Relaxed structures: MoTe2

In a sheet of MoTe2, every Mo atom was replaced by W or Re. Each began in the structure of MoTe2, and the atoms and the in-plane lattice relaxed within its symmetry.

A sheet of ReTe2, unstable to distortion according to a learned potential, relaxed in PBEsol (Quantum ESPRESSO):
3
Lattice="-1.8336 -3.1759 0 3.6672 0 0 0 0 16.5784" pbc="T T F"
Te 1.834 -1.059 6.636
Re 0 -2.117 8.289
Te 1.834 -1.059 9.943
